Relaxed structures: NbCo3

In NbCo3, every Nb atom was replaced by Mn, Mo or W. Each began in the structure of NbCo3, and the atoms and the lattice relaxed within its symmetry.

NbCo3 (R-3m), relaxed in r2SCAN (VASP):
{"group": "R-3m", "cell": {"a": 5.11, "c": 18.577}, "sites": [["Co", "9e", 0, 0.5, 0], ["Co", "18h", 0.0192, 0.5096, 0.2232], ["Nb", "3a", 0, 0, 0], ["Nb", "6c", 0, 0, 0.2186]]}

MnCo3 (R-3m), spin-polarized, relaxed in PBEsol (GPAW) (doubtful):
{"group": "R-3m", "cell": {"a": 4.908, "c": 17.827}, "sites": [["Co", "9e", 0, 0.5, 0], ["Co", "18h", 0.0028, 0.5014, 0.2221], ["Mn", "3a", 0, 0, 0], ["Mn", "6c", 0, 0, 0.2207]]}

MoCo3 (R-3m), spin-polarized, relaxed in PBEsol (GPAW):
{"group": "R-3m", "cell": {"a": 5.036, "c": 18.253}, "sites": [["Co", "9e", 0, 0.5, 0], ["Co", "18h", 0.0111, 0.5056, 0.2226], ["Mo", "3a", 0, 0, 0], ["Mo", "6c", 0, 0, 0.219]]}

WCo3 (R-3m), spin-polarized, relaxed in PBEsol (GPAW):
{"group": "R-3m", "cell": {"a": 5.045, "c": 18.316}, "sites": [["Co", "9e", 0, 0.5, 0], ["Co", "18h", 0.0113, 0.5056, 0.2227], ["W", "3a", 0, 0, 0], ["W", "6c", 0, 0, 0.2192]]}

WCo3 (R-3m), held on the lattice of NbCo3, spin-polarized, relaxed in r2SCAN (VASP):
{"group": "R-3m", "cell": {"a": 5.11, "c": 18.577}, "sites": [["Co", "9e", 0, 0.5, 0], ["Co", "18h", 0.0086, 0.5043, 0.2229], ["W", "3a", 0, 0, 0], ["W", "6c", 0, 0, 0.2183]]}

WCo3 (R-3m), held on the lattice of NbCo3, spin-polarized, relaxed in PBEsol (GPAW):
{"group": "R-3m", "cell": {"a": 5.096, "c": 18.519}, "sites": [["Co", "9e", 0, 0.5, 0], ["Co", "18h", 0.0106, 0.5053, 0.2227], ["W", "3a", 0, 0, 0], ["W", "6c", 0, 0, 0.2191]]}
